Relaxed structures: Te

In pure Te, every Te atom was replaced by S or Se. Each began in the structure of Te, and the atoms and the lattice relaxed within its symmetry.

Te (Pmma), relaxed in PBE (GPAW) (doubtful):
{"group": "Pmma", "cell": {"a": 9.07, "b": 3.187, "c": 4.511}, "sites": [["Te", "2b", 0, 0.5, 0], ["Te", "2f", 0.25, 0.5, 0.4734]]}

Te (Pmma), relaxed in r2SCAN+rVV10 (VASP):
{"group": "Pmma", "cell": {"a": 9.081, "b": 3.169, "c": 4.476}, "sites": [["Te", "2b", 0, 0.5, 0], ["Te", "2f", 0.25, 0.5, 0.4664]]}

S (Pmma), unstable to distortion according to a learned potential, relaxed in PBE (GPAW) (doubtful):
{"group": "Pmma", "cell": {"a": 7.933, "b": 2.471, "c": 4.662}, "sites": [["S", "2b", 0, 0.5, 0], ["S", "2f", 0.25, 0.5, 0.2583]]}

Se (Pmma), unstable to distortion according to a learned potential, relaxed in PBE (GPAW) (doubtful):
{"group": "Pmma", "cell": {"a": 8.468, "b": 2.714, "c": 4.383}, "sites": [["Se", "2b", 0, 0.5, 0], ["Se", "2f", 0.25, 0.5, 0.3586]]}

Se (Pmma), unstable to distortion according to a learned potential, relaxed in vdW-DF-cx (VASP) (doubtful: it relaxed to a cell whose proportions differ from the given one's by over 8%):
{"group": "Pmma", "cell": {"a": 7.852, "b": 2.813, "c": 4.005}, "sites": [["Se", "2b", 0, 0.5, 0], ["Se", "2f", 0.25, 0.5, 0.4696]]}

Se (Pmma), unstable to distortion according to a learned potential, relaxed in r2SCAN+rVV10 (VASP):
{"group": "Pmma", "cell": {"a": 8.381, "b": 2.699, "c": 4.211}, "sites": [["Se", "2b", 0, 0.5, 0], ["Se", "2f", 0.25, 0.5, 0.3745]]}

Se (Pmma), unstable to distortion according to a learned potential, relaxed in PBE+D3(BJ) (CP2K) (doubtful: it relaxed to a cell whose proportions differ from the given one's by over 8%):
{"group": "Pmma", "cell": {"a": 7.851, "b": 2.801, "c": 3.977}, "sites": [["Se", "2b", 0, 0.5, 0], ["Se", "2f", 0.25, 0.5, 0.4703]]}
